Relaxed structures: La4AlSn3

In La4AlSn3, one Al atom in 4 was replaced by Ge or Cd. All runs used one cell of 32 atoms, in which the atoms and the lattice relaxed.

La4AlSn3 (Pmm2), relaxed in r2SCAN:
{"group": "Pmm2", "cell": {"a": 4.412, "b": 4.827, "c": 11.94}, "sites": [["Al", "1a", 0, 0, 0.2818], ["La", "1a", 0, 0, 0.9987], ["La", "1b", 0, 0.5, 0.4913], ["La", "1c", 0.5, 0, 0.7201], ["La", "1d", 0.5, 0.5, 0.2207], ["Sn", "1b", 0, 0.5, 0.7697], ["Sn", "1c", 0.5, 0, 0.4323], ["Sn", "1d", 0.5, 0.5, 0.9416]]}

La4AlSn3 (Pmm2), relaxed in PBEsol:
{"group": "Pmm2", "cell": {"a": 4.354, "b": 4.741, "c": 11.794}, "sites": [["Al", "1a", 0, 0, 0.2812], ["La", "1a", 0, 0, 0.9997], ["La", "1b", 0, 0.5, 0.4923], ["La", "1c", 0.5, 0, 0.7188], ["La", "1d", 0.5, 0.5, 0.2198], ["Sn", "1b", 0, 0.5, 0.7706], ["Sn", "1c", 0.5, 0, 0.4329], ["Sn", "1d", 0.5, 0.5, 0.9409]]}

Ge substituting for Al in La4AlSn3 (Pmm2), 1 in 4, relaxed in r2SCAN:
{"group": "Fmm2", "cell": {"a": 9.632, "b": 17.614, "c": 23.838}, "sites": [["Al", "4a", 0, 0, 0.3595], ["Al", "8c", 0, 0.249, 0.3597], ["Ge", "4a", 0, 0, 0.8638], ["La", "4a", 0, 0, 0.5013], ["La", "4a", 0, 0, 0.9991], ["La", "8b", 0.25, 0.25, 0.2543], ["La", "8c", 0, 0.1242, 0.6401], ["La", "8c", 0, 0.1258, 0.1403], ["La", "8c", 0, 0.2493, 0.5005], ["La", "8d", 0.2477, 0, 0.7545], ["La", "16e", 0.2459, 0.1227, 0.8892], ["Sn", "8b", 0.25, 0.25, 0.1143], ["Sn", "8c", 0, 0.1247, 0.2844], ["Sn", "8c", 0, 0.1266, 0.7826], ["Sn", "8d", 0.2484, 0, 0.1154], ["Sn", "16e", 0.2495, 0.1249, 0.0288]]}

Ge substituting for Al in La4AlSn3 (Pmm2), 1 in 4, relaxed in PBEsol:
{"group": "Fmm2", "cell": {"a": 9.474, "b": 17.375, "c": 23.533}, "sites": [["Al", "4a", 0, 0, 0.3597], ["Al", "8c", 0, 0.2493, 0.3604], ["Ge", "4a", 0, 0, 0.8625], ["La", "4a", 0, 0, 0.5007], ["La", "4a", 0, 0, 0.9982], ["La", "8b", 0.25, 0.25, 0.2543], ["La", "8c", 0, 0.1242, 0.6405], ["La", "8c", 0, 0.1256, 0.1408], ["La", "8c", 0, 0.2494, 0.5005], ["La", "8d", 0.2485, 0, 0.7539], ["La", "16e", 0.2467, 0.1224, 0.8896], ["Sn", "8b", 0.25, 0.25, 0.1144], ["Sn", "8c", 0, 0.1249, 0.2839], ["Sn", "8c", 0, 0.126, 0.7828], ["Sn", "8d", 0.2483, 0, 0.1147], ["Sn", "16e", 0.2493, 0.1249, 0.0291]]}

Cd substituting for Al in La4AlSn3 (Pmm2), 1 in 4, relaxed in r2SCAN:
{"group": "Fmm2", "cell": {"a": 9.623, "b": 17.756, "c": 23.943}, "sites": [["Al", "4a", 0, 0, 0.3596], ["Al", "8c", 0, 0.2496, 0.3578], ["Cd", "4a", 0, 0, 0.8625], ["La", "4a", 0, 0, 0.0033], ["La", "4a", 0, 0, 0.4999], ["La", "8b", 0.25, 0.25, 0.2537], ["La", "8c", 0, 0.1246, 0.1402], ["La", "8c", 0, 0.1249, 0.6395], ["La", "8c", 0, 0.2493, 0.5007], ["La", "8d", 0.2496, 0, 0.7541], ["La", "16e", 0.2485, 0.1287, 0.39], ["Sn", "8b", 0.25, 0.25, 0.1152], ["Sn", "8c", 0, 0.124, 0.284], ["Sn", "8c", 0, 0.127, 0.7823], ["Sn", "8d", 0.2496, 0, 0.6152], ["Sn", "16e", 0.2496, 0.1252, 0.0293]]}

Cd substituting for Al in La4AlSn3 (Pmm2), 1 in 4, relaxed in PBEsol:
{"group": "Fmm2", "cell": {"a": 9.454, "b": 17.515, "c": 23.643}, "sites": [["Al", "4a", 0, 0, 0.3599], ["Al", "8c", 0, 0.2496, 0.3581], ["Cd", "4a", 0, 0, 0.8623], ["La", "4a", 0, 0, 0.0028], ["La", "4a", 0, 0, 0.4998], ["La", "8b", 0.25, 0.25, 0.2532], ["La", "8c", 0, 0.1248, 0.1408], ["La", "8c", 0, 0.1251, 0.6402], ["La", "8c", 0, 0.2495, 0.4999], ["La", "8d", 0.2493, 0, 0.7539], ["La", "16e", 0.2492, 0.1286, 0.3904], ["Sn", "8b", 0.25, 0.25, 0.1146], ["Sn", "8c", 0, 0.1241, 0.2837], ["Sn", "8c", 0, 0.1269, 0.7821], ["Sn", "8d", 0.2495, 0, 0.6148], ["Sn", "16e", 0.2497, 0.1251, 0.0297]]}
